Relaxed structures: HgZnSSe

In HgZnSSe, one S atom in 9 (next to 1 Hg and 3 Zn) was replaced by N, Cl or Te. All runs used one cell of 36 atoms, in which the atoms and the lattice relaxed.

HgZnSSe (Cm), relaxed in r2SCAN:
{"group": "Cm", "cell": {"a": 7.034, "b": 4.061, "c": 20.513, "beta": 96.58}, "sites": [["Hg", "2a", 0.0588, 0.5, 0.6756], ["Hg", "2a", 0.1678, 0, 0.5032], ["Hg", "2a", 0.3899, 0, 0.1698], ["S", "2a", 0.209, 0, 0.6262], ["S", "2a", 0.3196, 0, 0.9587], ["S", "2a", 0.4309, 0, 0.2935], ["Se", "2a", 0.0371, 0, 0.1113], ["Se", "2a", 0.1016, 0.5, 0.8052], ["Se", "2a", 0.315, 0.5, 0.4451], ["Zn", "2a", 0.2749, 0.5, 0.3254], ["Zn", "2a", 0.2815, 0, 0.8446], ["Zn", "2a", 0.4973, 0.5, 0.9915]]}

HgZnSSe (Cm), relaxed in PBEsol:
{"group": "Cm", "cell": {"a": 6.988, "b": 4.034, "c": 20.356, "beta": 96.59}, "sites": [["Hg", "2a", 0.0586, 0.5, 0.6751], ["Hg", "2a", 0.1679, 0, 0.5035], ["Hg", "2a", 0.39, 0, 0.17], ["S", "2a", 0.209, 0, 0.6262], ["S", "2a", 0.3198, 0, 0.959], ["S", "2a", 0.4309, 0, 0.2937], ["Se", "2a", 0.0373, 0, 0.1117], ["Se", "2a", 0.1015, 0.5, 0.8049], ["Se", "2a", 0.3151, 0.5, 0.4454], ["Zn", "2a", 0.2747, 0.5, 0.325], ["Zn", "2a", 0.2814, 0, 0.8444], ["Zn", "2a", 0.4972, 0.5, 0.9912]]}

HgZnSSe (Cm), relaxed in HISS:
{"group": "Cm", "cell": {"a": 7.028, "b": 4.057, "c": 20.342, "beta": 96.62}, "sites": [["Hg", "2a", 0.0579, 0.5, 0.674], ["Hg", "2a", 0.1676, 0, 0.5027], ["Hg", "2a", 0.3899, 0, 0.1694], ["S", "2a", 0.2087, 0, 0.6264], ["S", "2a", 0.3196, 0, 0.9588], ["S", "2a", 0.4312, 0, 0.2935], ["Se", "2a", 0.0378, 0, 0.113], ["Se", "2a", 0.1012, 0.5, 0.8039], ["Se", "2a", 0.3156, 0.5, 0.4468], ["Zn", "2a", 0.2753, 0.5, 0.326], ["Zn", "2a", 0.2811, 0, 0.8436], ["Zn", "2a", 0.4974, 0.5, 0.992]]}

HgZnSSe (started in Cm), relaxed in HSE06:
{"group": "R3m", "cell": {"a": 4.087, "c": 60.999}, "sites": [["Hg", "3a", 0, 0, 0.1675], ["Hg", "3a", 0, 0, 0.3898], ["Hg", "3a", 0, 0, 0.558], ["S", "3a", 0, 0, 0.2088], ["S", "3a", 0, 0, 0.3197], ["S", "3a", 0, 0, 0.4312], ["Se", "3a", 0, 0, 0.0377], ["Se", "3a", 0, 0, 0.6013], ["Se", "3a", 0, 0, 0.8156], ["Zn", "3a", 0, 0, 0.2812], ["Zn", "3a", 0, 0, 0.7753], ["Zn", "3a", 0, 0, 0.9973]]}

N substituting for S (next to 1 Hg and 3 Zn) in HgZnSSe (Cm), 1 in 9, relaxed in r2SCAN:
36
Lattice="5.9842 -3.455 -0.0004 5.985 3.4564 -0.0002 -1.9958 1.1523 20.4537" pbc="T T T"
Zn 5.972 -3.448 0.12
Zn 3.99 -0.013 0.121
Zn 7.991 0.008 0.12
S 1.994 1.152 0.816
S 5.985 1.153 0.816
S 3.989 -2.303 0.861
Zn 1.995 1.149 3.136
Zn 5.988 1.154 3.135
Zn 3.987 -2.302 3.173
Se 1.988 -1.148 4.002
Se 5.99 -1.147 3.99
Se 3.99 2.297 3.991
Hg 1.98 -1.143 6.632
Hg 5.997 -1.142 6.611
Hg 3.988 2.289 6.612
S 3.995 -2.306 7.672
S 1.994 1.16 7.71
S 5.978 1.15 7.71
Hg 3.943 -2.277 10.156
Hg 1.99 1.108 10.213
Hg 6.02 1.18 10.213
Se 4 -0.005 11.45
Se 7.99 -0.005 11.449
Se -0.029 0.017 11.453
Zn 0.297 -0.171 13.949
Zn 3.696 -0.174 13.949
Zn 7.983 0.342 13.949
N 1.996 -1.152 14.373
S 5.987 -1.151 14.458
S 3.992 2.302 14.458
Hg 1.995 -1.152 16.519
Hg 5.986 -1.151 16.945
Hg 3.99 2.303 16.945
Se 3.892 -2.247 18.138
Se 1.995 1.039 18.14
Se 6.083 1.209 18.14

N substituting for S (next to 1 Hg and 3 Zn) in HgZnSSe (Cm), 1 in 9, relaxed in PBEsol:
36
Lattice="5.9451 -3.4324 -0.0009 5.9459 3.4337 -0.0004 -1.9839 1.1454 20.283" pbc="T T T"
Zn 5.932 -3.425 0.12
Zn 3.963 -0.012 0.121
Zn 7.938 0.008 0.12
S 3.962 -2.288 0.846
S 1.981 1.145 0.801
S 5.945 1.146 0.801
Zn 3.962 -2.287 3.148
Zn 1.982 1.142 3.112
Zn 5.948 1.146 3.111
Se 1.976 -1.141 3.973
Se 5.952 -1.14 3.964
Se 3.964 2.282 3.965
Hg 1.971 -1.138 6.585
Hg 5.951 -1.137 6.57
Hg 3.961 2.28 6.571
S 3.966 -2.29 7.616
S 5.939 1.144 7.64
S 1.979 1.151 7.641
Hg 3.921 -2.264 10.085
Hg 1.978 1.101 10.118
Hg 5.982 1.17 10.118
Se -0.025 0.015 11.355
Se 3.977 0.002 11.352
Se 7.933 -0.011 11.352
Zn 0.288 -0.166 13.841
Zn 3.676 -0.168 13.84
Zn 7.93 0.334 13.84
N 1.982 -1.144 14.255
S 5.946 -1.143 14.325
S 3.964 2.289 14.326
Hg 1.981 -1.144 16.391
Hg 5.945 -1.142 16.799
Hg 3.962 2.289 16.799
Se 3.863 -2.231 17.974
Se 1.981 1.031 17.975
Se 6.043 1.203 17.975

N substituting for S (next to 1 Hg and 3 Zn) in HgZnSSe (Cm), 1 in 9, relaxed in HSE06:
36
Lattice="6.0238 -3.4778 0 6.024 3.4782 0 -2.0079 1.1593 20.4087" pbc="T T T"
Zn -0.012 0.007 0.114
Zn 4.017 -0.014 0.115
Zn 8.044 0.007 0.115
S 2.008 1.159 0.811
S 6.024 1.16 0.811
S 4.016 -2.319 0.851
Zn 4.014 -2.317 3.184
Zn 2.008 1.157 3.152
Zn 6.026 1.161 3.152
Se 2.002 -1.156 4.016
Se 6.029 -1.156 4.008
Se 4.016 2.313 4.008
Hg 6.032 -1.154 6.637
Hg 4.016 2.309 6.637
Hg 2 -1.154 6.651
S 4.02 -2.321 7.656
S 2.008 1.164 7.68
S 6.019 1.157 7.68
Hg 3.986 -2.301 10.158
Hg 2.006 1.128 10.192
Hg 6.05 1.177 10.192
Se -0.015 0.008 11.387
Se 4.021 -0.004 11.386
Se 8.038 -0.002 11.386
Zn 0.308 -0.178 13.913
Zn 3.709 -0.178 13.913
Zn 8.033 0.355 13.913
N 2.008 -1.16 14.361
S 6.026 -1.159 14.419
S 4.017 2.317 14.419
Hg 2.008 -1.159 16.506
Hg 6.025 -1.159 16.903
Hg 4.017 2.318 16.903
Se 3.929 -2.268 18.064
Se 2.009 1.057 18.065
Se 6.113 1.21 18.065

Cl substituting for S (next to 1 Hg and 3 Zn) in HgZnSSe (Cm), 1 in 9, relaxed in r2SCAN:
36
Lattice="6.1484 -3.496 0.0006 6.1957 3.578 0.002 -2.0452 1.1694 20.5844" pbc="T T T"
Zn 8.184 0.037 0.271
Zn 4.106 0.064 0.254
Zn 6.215 3.565 0.254
S 10.277 1.247 0.842
S 2.049 1.187 0.897
S 6.162 1.222 0.899
Zn 2.04 1.177 3.248
Zn 10.265 1.243 3.207
Zn 6.159 1.217 3.251
Se 6.123 -1.155 3.99
Se 4.093 2.38 3.991
Se 8.217 2.395 4.016
Hg 6.133 -1.16 6.661
Hg 4.094 2.396 6.663
Hg 8.222 2.401 6.709
S 6.158 1.216 7.644
S 4.094 -2.326 7.682
S 2.058 1.2 7.663
Hg 6.055 1.164 10.129
Hg 10.395 1.174 10.182
Hg 2.036 1.339 10.154
Se 0.087 -0.038 11.369
Se 4.047 0.007 11.382
Se 8.225 0.158 11.371
Zn 4.641 0.335 13.636
Zn 8.218 -0.086 13.751
Zn 6.067 3.644 13.752
S 6.221 -1.155 14.517
S 4.142 2.45 14.517
Cl 7.927 2.232 14.643
Hg 6.157 -1.118 17.043
Hg 4.131 2.393 17.043
Hg 8.225 2.417 17.881
Se 4.229 -2.378 18.341
Se 2.078 1.352 18.343
Se 6.06 1.165 18.365

Cl substituting for S (next to 1 Hg and 3 Zn) in HgZnSSe (Cm), 1 in 9, relaxed in PBEsol:
36
Lattice="6.1132 -3.4786 -0.0001 6.158 3.5562 0.0001 -2.0377 1.1601 20.3649" pbc="T T T"
Zn 8.138 0.034 0.271
Zn 4.081 0.057 0.254
Zn 6.172 3.544 0.253
S 10.214 1.235 0.825
S 2.035 1.178 0.879
S 6.124 1.212 0.881
Zn 2.027 1.167 3.216
Zn 6.123 1.208 3.219
Zn 10.203 1.233 3.176
Se 6.088 -1.152 3.954
Se 4.068 2.364 3.955
Se 8.167 2.378 3.984
Hg 6.096 -1.152 6.602
Hg 4.071 2.38 6.603
Hg 8.171 2.386 6.654
S 4.071 -2.316 7.594
S 2.043 1.195 7.576
S 6.119 1.207 7.56
Hg 6.022 1.156 10.032
Hg 10.34 1.162 10.074
Hg 2.027 1.337 10.052
Se 0.096 -0.041 11.235
Se 4.014 -0.001 11.236
Se 8.179 0.164 11.235
Zn 4.597 0.321 13.494
Zn 8.163 -0.077 13.614
Zn 6.034 3.611 13.615
S 6.182 -1.155 14.358
S 4.112 2.434 14.358
Cl 7.887 2.22 14.49
Hg 6.113 -1.12 16.859
Hg 4.098 2.372 16.859
Hg 8.168 2.395 17.661
Se 4.196 -2.372 18.132
Se 2.057 1.337 18.133
Se 6.016 1.151 18.156

Cl substituting for S (next to 1 Hg and 3 Zn) in HgZnSSe (Cm), 1 in 9, relaxed in HSE06:
36
Lattice="6.1927 -3.5243 -0.0002 6.2369 3.6006 -0.0003 -2.065 1.1746 20.5437" pbc="T T T"
Zn 4.133 0.064 0.246
Zn 6.258 3.585 0.247
Zn 8.237 0.032 0.26
S 10.348 1.251 0.836
S 2.063 1.196 0.891
S 6.203 1.227 0.892
Zn 10.337 1.249 3.22
Zn 2.053 1.19 3.261
Zn 6.199 1.224 3.264
Se 6.168 -1.163 4.007
Se 4.121 2.398 4.008
Se 8.273 2.412 4.023
Hg 6.181 -1.166 6.689
Hg 4.125 2.407 6.69
Hg 8.283 2.42 6.718
S 2.071 1.207 7.641
S 6.206 1.226 7.616
S 4.123 -2.344 7.652
Hg 6.153 1.194 10.115
Hg 10.428 1.2 10.163
Hg 2.058 1.293 10.15
Se 0.054 -0.021 11.311
Se 4.112 0.02 11.311
Se 8.285 0.118 11.31
Zn 4.656 0.332 13.602
Zn 8.257 -0.098 13.712
Zn 6.086 3.665 13.712
S 6.246 -1.168 14.495
S 4.153 2.46 14.494
Cl 7.951 2.233 14.572
Hg 6.202 -1.14 17.028
Hg 4.158 2.401 17.026
Hg 8.281 2.421 17.85
Se 4.245 -2.399 18.274
Se 6.111 1.169 18.293
Se 2.089 1.337 18.273

Te substituting for S (next to 1 Hg and 3 Zn) in HgZnSSe (Cm), 1 in 9, relaxed in r2SCAN:
36
Lattice="6.1406 -3.5453 -0.0007 6.1404 3.545 -0.0003 -2.0486 1.1828 20.4545" pbc="T T T"
Zn 0.017 -0.01 0.217
Zn 4.093 0.02 0.216
Zn 8.169 -0.01 0.215
S 4.094 -2.364 0.845
S 2.046 1.183 0.885
S 6.139 1.181 0.884
Zn 4.099 -2.367 3.177
Zn 2.047 1.188 3.211
Zn 6.135 1.178 3.211
Se 2.052 -1.185 3.968
Se 6.136 -1.185 3.99
Se 4.094 2.369 3.99
Hg 2.053 -1.185 6.604
Hg 6.133 -1.185 6.644
Hg 4.092 2.372 6.644
S 4.083 -2.357 7.621
S 2.045 1.171 7.602
S 6.149 1.188 7.602
Hg 4.092 -2.363 10.138
Hg 2.044 1.185 10.112
Hg 6.136 1.182 10.111
Se -0.012 0.007 11.281
Se 4.107 0.016 11.28
Se 8.18 -0.02 11.28
Zn 8.187 -0.192 13.718
Zn -0.163 0.094 13.718
Zn 4.26 0.096 13.718
S 6.141 -1.183 14.442
S 4.094 2.364 14.443
Te 2.049 -1.183 14.485
Hg 6.139 -1.181 16.981
Hg 4.092 2.364 16.982
Hg 2.046 -1.181 17.235
Se 4.147 -2.394 18.228
Se 2.045 1.245 18.227
Se 6.084 1.152 18.227

Te substituting for S (next to 1 Hg and 3 Zn) in HgZnSSe (Cm), 1 in 9, relaxed in PBEsol:
36
Lattice="6.0998 -3.5217 -0.001 6.0994 3.5209 -0.0005 -2.0358 1.1753 20.2985" pbc="T T T"
Zn 0.016 -0.009 0.223
Zn 4.065 0.019 0.223
Zn 8.115 -0.009 0.222
S 4.067 -2.348 0.832
S 2.032 1.175 0.872
S 6.098 1.173 0.872
Zn 4.072 -2.351 3.155
Zn 2.033 1.18 3.19
Zn 6.094 1.17 3.19
Se 2.038 -1.177 3.943
Se 6.095 -1.177 3.966
Se 4.066 2.353 3.966
Hg 2.036 -1.176 6.563
Hg 6.093 -1.176 6.603
Hg 4.064 2.354 6.603
S 2.031 1.164 7.544
S 6.107 1.18 7.544
S 4.055 -2.341 7.557
Hg 4.06 -2.344 10.048
Hg 2.031 1.169 10.031
Hg 6.103 1.177 10.031
Se -0.017 0.01 11.188
Se 4.083 0.015 11.187
Se 8.128 -0.023 11.187
Zn 8.132 -0.193 13.616
Zn -0.165 0.095 13.617
Zn 4.233 0.096 13.616
S 6.099 -1.174 14.334
S 4.066 2.348 14.334
Te 2.034 -1.175 14.367
Hg 6.097 -1.173 16.849
Hg 4.064 2.349 16.85
Hg 2.031 -1.173 17.103
Se 4.118 -2.378 18.081
Se 6.042 1.144 18.08
Se 2.03 1.238 18.081

Te substituting for S (next to 1 Hg and 3 Zn) in HgZnSSe (Cm), 1 in 9, relaxed in HISS:
36
Lattice="6.1322 -3.5404 0.0001 6.1324 3.5408 0 -2.0439 1.18 20.2872" pbc="T T T"
Zn 0.017 -0.01 0.205
Zn 4.088 0.019 0.205
Zn 8.16 -0.009 0.205
S 4.089 -2.361 0.84
S 2.044 1.181 0.874
S 6.132 1.18 0.874
Zn 4.092 -2.362 3.173
Zn 2.044 1.184 3.202
Zn 6.129 1.178 3.202
Se 2.048 -1.182 3.968
Se 6.129 -1.182 3.984
Se 4.088 2.365 3.984
Hg 2.047 -1.182 6.59
Hg 6.129 -1.182 6.619
Hg 4.088 2.364 6.619
S 4.081 -2.356 7.549
S 2.044 1.172 7.541
S 6.14 1.184 7.541
Hg 2.044 1.176 10.045
Hg 6.136 1.183 10.045
Hg 4.084 -2.358 10.055
Se -0.016 0.009 11.153
Se 4.106 0.013 11.153
Se 8.175 -0.021 11.153
Zn 8.176 -0.191 13.596
Zn -0.165 0.095 13.596
Zn 4.253 0.096 13.596
S 6.132 -1.18 14.329
S 4.088 2.361 14.329
Te 2.044 -1.18 14.354
Hg 6.132 -1.18 16.857
Hg 4.088 2.36 16.857
Hg 2.045 -1.181 17.086
Se 4.137 -2.388 18.045
Se 2.044 1.235 18.044
Se 6.085 1.153 18.044

Te substituting for S (next to 1 Hg and 3 Zn) in HgZnSSe (Cm), 1 in 9, relaxed in HSE06:
36
Lattice="6.1763 -3.5659 0.0001 6.1765 3.5663 0 -2.0586 1.1885 20.4158" pbc="T T T"
Zn 0.016 -0.009 0.207
Zn 4.118 0.019 0.206
Zn 8.219 -0.009 0.206
S 4.118 -2.378 0.844
S 2.059 1.19 0.877
S 6.176 1.188 0.877
Zn 4.121 -2.379 3.193
Zn 2.059 1.193 3.221
Zn 6.173 1.187 3.221
Se 2.062 -1.191 3.99
Se 6.173 -1.191 4.007
Se 4.118 2.382 4.007
Hg 2.063 -1.191 6.632
Hg 6.173 -1.19 6.662
Hg 4.118 2.382 6.662
S 4.11 -2.373 7.597
S 2.059 1.18 7.588
S 6.184 1.193 7.588
Hg 4.114 -2.375 10.122
Hg 2.058 1.186 10.109
Hg 6.178 1.191 10.109
Se -0.015 0.009 11.225
Se 4.134 0.013 11.225
Se 8.233 -0.021 11.225
Zn 8.235 -0.193 13.684
Zn -0.166 0.096 13.684
Zn 4.285 0.097 13.684
Te 2.059 -1.189 14.44
S 6.176 -1.189 14.421
S 4.118 2.378 14.421
Hg 6.177 -1.188 16.97
Hg 4.118 2.377 16.97
Hg 2.06 -1.189 17.188
Se 4.164 -2.404 18.159
Se 2.059 1.241 18.158
Se 6.131 1.162 18.158
